Crystal record: Au6GaAlF12 (R-3m)

Au6GaAlF12 was built from Ag6GaAlF12 (R-3m; itself made from Ag3AlF6 by substitution) by replacing Ag by Au.

Structure relaxed by PBEsol in the program VASP. Also run on that structure: the hybrid HSE06@PBE (GPAW) and revPBE (Quantum ESPRESSO). Relaxed separately: the machine-learned potential PET-MAD-S 1.6.

Computing times, on virtual CPUs of a shared server
Method | k-points | One run
PBEsol (VASP) | 4×4×4 | not given
revPBE (Quantum ESPRESSO) | 4×4×4 | 4.3 min on 8 CPUs
HSE06@PBE (GPAW) | 2×2×2 | not given
PET-MAD-S 1.6 | n/a | under 1 s on 1 CPU
One run is the wall time to compute the 20-atom cell from scratch, at fixed geometry with those k-points, plus any analysis of its bands, orbitals and charges, which differs between methods.

A machine-learned potential finds that this structure, once disturbed, distorts and gains at least 165 meV per atom.

data_Au6GaAlF12
_symmetry_space_group_name_H-M 'R-3m'
_symmetry_Int_Tables_number 166
_cell_length_a 6.452
_cell_length_b 6.452
_cell_length_c 23.164
_cell_angle_alpha 90
_cell_angle_beta 90
_cell_angle_gamma 120
loop_
_atom_site_label
_atom_site_fract_x
_atom_site_fract_y
_atom_site_fract_z
F1 0.067 0.5335 0.1156
F2 0.2622 0.1311 0.0461
Al1 0 0 0
Ga1 0 0 0.5
Au1 0 0 0.36
Au2 0 0 0.1326
Au3 0 0 0.2452

Property | Method and value
Band gap (eV) | PBEsol gives 0.03, HSE06@PBE gives 1.06, revPBE gives 0.16
Formation energy (eV/atom) | PBEsol gives −1.228, PET-MAD-S 1.6 gives −1.517
Volume per atom (Å³) | PBEsol gives 13.92, PET-MAD-S 1.6 gives 13.99

The PBEsol gap is so narrow that the bands may be crossed or inverted.

At 0 K, PET-MAD-S 1.6 finds it unstable, with imaginary vibration at the zone centre (down to 101i cm⁻¹).